Relaxed structures: WPt2Ge3

Films of WPt2Ge3 were cut with (010) or (110) faces. Each has the bulk's composition, and bare surfaces. Indices refer to the conventional cell of the ordered crystal (Pmc21). The in-plane lattice was held at the bulk's, and all atoms relaxed.

The (010) surface of WPt2Ge3 (Pmc21), 9.3 Å film, relaxed in r2SCAN:
12
Lattice="5.6263 0 0 0 3.6267 0 0 0 21.1143" pbc="T T F"
Ge 4.12 1.813 6.261
Pt 2.652 0 7.234
W 5.539 0 7.237
Ge 1.408 1.813 8.384
Ge 4.194 0 9.342
Pt 2.823 1.813 10.535
Pt 0.01 1.813 10.58
Ge 1.381 0 11.772
Ge 4.222 1.813 12.73
W 2.726 0 13.877
Pt 5.465 0 13.881
Ge 1.306 1.813 14.853

The (010) surface of WPt2Ge3 (Pmc21), 9.3 Å film, relaxed in PBEsol:
12
Lattice="5.5898 0 0 0 3.6301 0 0 0 21.1143" pbc="T T F"
Ge 4.082 1.815 6.3
Pt 2.638 0 7.249
W 5.516 0 7.239
Ge 1.388 1.815 8.399
Ge 4.175 0 9.344
Pt 2.802 1.815 10.537
Pt 0.007 1.815 10.578
Ge 1.38 0 11.77
Ge 4.183 1.815 12.716
W 2.721 0 13.875
Pt 5.433 0 13.865
Ge 1.287 1.815 14.814

The (110) surface of WPt2Ge3 (Pmc21), 10.1 Å film, relaxed in r2SCAN:
36
Lattice="5.6263 0 0 0 10.0498 0 0 0 22.7122" pbc="T T F"
Ge 4.22 0.882 6.384
Ge 1.704 4.51 6.922
Pt 5.447 2.983 7.336
Ge 1.016 8.342 7.341
W 2.636 2.271 7.788
Pt 0.022 6.037 7.987
Pt 2.792 6.685 7.958
W 0.122 0.471 8.386
Pt 2.839 9.62 8.507
Ge 3.835 4.437 8.578
Ge 4.644 8.058 9.113
Ge 0.937 2.583 9.55
Ge 3.822 1.416 9.895
Ge 1.846 5.971 10.135
Ge 1.076 9.59 10.59
Pt 5.547 4.511 10.68
W 2.819 3.617 10.971
Pt 2.821 7.985 11.317
Pt 0.008 7.374 11.395
W 0.005 1.693 11.741
Pt 2.734 0.798 12.032
Ge 3.889 5.77 12.122
Ge 4.659 9.388 12.577
Ge 1.009 3.894 12.817
Ge 3.751 2.727 13.162
Ge 1.831 7.301 13.599
Ge 1.022 0.872 14.135
Pt 0.025 5.739 14.205
W 2.935 4.839 14.326
Pt 2.835 9.322 14.725
Pt 5.605 8.674 14.754
W 5.449 3.039 14.924
Pt 2.633 2.326 15.376
Ge 3.829 7.018 15.371
Ge 4.517 0.8 15.79
Ge 1.406 4.428 16.328

The (110) surface of WPt2Ge3 (Pmc21), 10.1 Å film, relaxed in PBEsol:
36
Lattice="5.5898 0 0 0 9.9873 0 0 0 22.7122" pbc="T T F"
Ge 4.179 0.82 6.373
Ge 1.702 4.467 6.943
Pt 5.403 2.936 7.32
Ge 0.997 8.264 7.336
W 2.624 2.221 7.775
Pt 0.032 5.982 8.029
Pt 2.795 6.632 7.95
W 0.106 0.443 8.379
Pt 2.811 9.535 8.513
Ge 3.817 4.381 8.6
Ge 4.62 7.994 9.166
Ge 0.931 2.552 9.536
Ge 3.796 1.393 9.893
Ge 1.832 5.926 10.122
Ge 1.061 9.532 10.581
Pt 5.496 4.469 10.675
W 2.792 3.581 10.973
Pt 2.837 7.955 11.265
Pt 0.042 7.309 11.447
W 5.587 1.696 11.739
Pt 2.701 0.807 12.037
Ge 3.856 5.732 12.131
Ge 4.627 9.338 12.59
Ge 1.001 3.883 12.819
Ge 3.726 2.725 13.176
Ge 1.825 7.27 13.547
Ge 1.022 0.896 14.112
Pt 0.016 5.729 14.199
W 2.9 4.834 14.333
Pt 2.827 9.282 14.684
Pt 0 8.632 14.762
W 5.419 3.056 14.937
Pt 2.608 2.34 15.392
Ge 3.792 7 15.377
Ge 4.497 0.81 15.769
Ge 1.385 4.456 16.339
